Relaxed structures: PtCu6

Hydrostatic pressure was applied to PtCu6. The atoms and the lattice relaxed at each pressure.

PtCu6 (R-3m), relaxed in WC (SIESTA):
{"group": "R-3m", "cell": {"a": 2.6, "c": 43.312}, "sites": [["Cu", "6c", 0, 0, 0.1435], ["Cu", "6c", 0, 0, 0.2823], ["Cu", "6c", 0, 0, 0.4304], ["Pt", "3a", 0, 0, 0]]}

PtCu6 (R-3m), at 2.5 GPa, relaxed in r2SCAN (VASP):
{"group": "R-3m", "cell": {"a": 2.606, "c": 43.242}, "sites": [["Cu", "6c", 0, 0, 0.1435], ["Cu", "6c", 0, 0, 0.2823], ["Cu", "6c", 0, 0, 0.4304], ["Pt", "3a", 0, 0, 0]]}

PtCu6 (R-3m), at 2.5 GPa, relaxed in PBEsol (VASP):
{"group": "R-3m", "cell": {"a": 2.592, "c": 43.108}, "sites": [["Cu", "6c", 0, 0, 0.1435], ["Cu", "6c", 0, 0, 0.2825], ["Cu", "6c", 0, 0, 0.4303], ["Pt", "3a", 0, 0, 0]]}

PtCu6 (R-3m), at 2.5 GPa, relaxed in WC (SIESTA):
{"group": "R-3m", "cell": {"a": 2.59, "c": 43.111}, "sites": [["Cu", "6c", 0, 0, 0.1435], ["Cu", "6c", 0, 0, 0.2823], ["Cu", "6c", 0, 0, 0.4305], ["Pt", "3a", 0, 0, 0]]}

PtCu6 (R-3m), at 5 GPa, relaxed in r2SCAN (VASP):
{"group": "R-3m", "cell": {"a": 2.595, "c": 43.042}, "sites": [["Cu", "6c", 0, 0, 0.1435], ["Cu", "6c", 0, 0, 0.2822], ["Cu", "6c", 0, 0, 0.4305], ["Pt", "3a", 0, 0, 0]]}

PtCu6 (R-3m), at 5 GPa, relaxed in PBEsol (VASP):
{"group": "R-3m", "cell": {"a": 2.582, "c": 42.906}, "sites": [["Cu", "6c", 0, 0, 0.1435], ["Cu", "6c", 0, 0, 0.2825], ["Cu", "6c", 0, 0, 0.4304], ["Pt", "3a", 0, 0, 0]]}

PtCu6 (R-3m), at 5 GPa, relaxed in WC (SIESTA):
{"group": "R-3m", "cell": {"a": 2.579, "c": 42.919}, "sites": [["Cu", "6c", 0, 0, 0.1435], ["Cu", "6c", 0, 0, 0.2823], ["Cu", "6c", 0, 0, 0.4305], ["Pt", "3a", 0, 0, 0]]}

PtCu6 (R-3m), at 10 GPa, relaxed in r2SCAN (VASP):
{"group": "R-3m", "cell": {"a": 2.576, "c": 42.677}, "sites": [["Cu", "6c", 0, 0, 0.1435], ["Cu", "6c", 0, 0, 0.2821], ["Cu", "6c", 0, 0, 0.4306], ["Pt", "3a", 0, 0, 0]]}

PtCu6 (R-3m), at 10 GPa, relaxed in PBEsol (VASP):
{"group": "R-3m", "cell": {"a": 2.564, "c": 42.537}, "sites": [["Cu", "6c", 0, 0, 0.1435], ["Cu", "6c", 0, 0, 0.2823], ["Cu", "6c", 0, 0, 0.4304], ["Pt", "3a", 0, 0, 0]]}

PtCu6 (R-3m), at 10 GPa, relaxed in WC (SIESTA):
{"group": "R-3m", "cell": {"a": 2.559, "c": 42.615}, "sites": [["Cu", "6c", 0, 0, 0.1435], ["Cu", "6c", 0, 0, 0.2822], ["Cu", "6c", 0, 0, 0.4305], ["Pt", "3a", 0, 0, 0]]}
